Relaxed structures: WMoSSe3

The amount of P in WMoSSe3 was varied, by putting it in place of one Se atom (site 2 of 3) in cells of 24 and 12 atoms. In each cell the atoms and the lattice relaxed.

P substituting for Se (site 2 of 3) in WMoSSe3 (Pmn21), 8.33% P, relaxed in PBE+D3(BJ) (VASP):
24
Lattice="-5.6264 -3.2487 0.0021 -5.6264 3.2487 0.0021 0.0047 0 -12.3941" pbc="T T T"
Mo -6.54 -1.624 -12.331
Mo -9.379 0.016 -12.337
Mo -3.753 -0.016 -12.339
Mo -6.562 1.624 -12.326
P -4.682 -1.624 -10.786
S -7.501 -0.004 -10.839
S -1.875 0.004 -10.841
Se -4.677 1.624 -10.653
Se -6.554 -1.624 -7.936
Se -9.377 0.014 -7.93
Se -3.751 -0.014 -7.932
Se -6.569 1.624 -7.925
W -4.687 -1.624 -6.231
W -7.502 -0.004 -6.235
W -1.875 0.004 -6.238
W -4.682 1.624 -6.244
Se -6.56 -1.624 -4.534
Se -9.379 -0.003 -4.531
Se -3.752 0.003 -4.533
Se -6.556 1.624 -4.543
Se -7.492 0.009 -1.641
Se -1.865 -0.009 -1.643
S -4.691 -1.624 -1.475
S -4.705 1.624 -1.445

P substituting for Se (site 2 of 3) in WMoSSe3 (Pmn21), 16.7% P, relaxed in PBE+D3(BJ) (VASP):
12
Lattice="0 -3.2479 0 -5.6189 0 -0.0184 -0.0406 0 -12.2297" pbc="T T T"
Mo -0.987 -1.624 -12.151
Mo -3.818 0 -12.156
S -1.933 0 -10.663
P -4.748 -1.624 -10.625
Se -0.921 -1.624 -7.866
Se -3.752 0 -7.877
W -4.68 -1.624 -6.175
W -1.876 0 -6.174
Se -0.942 -1.624 -4.473
Se -3.754 0 -4.471
Se -1.878 0 -1.629
S -4.709 -1.624 -1.458
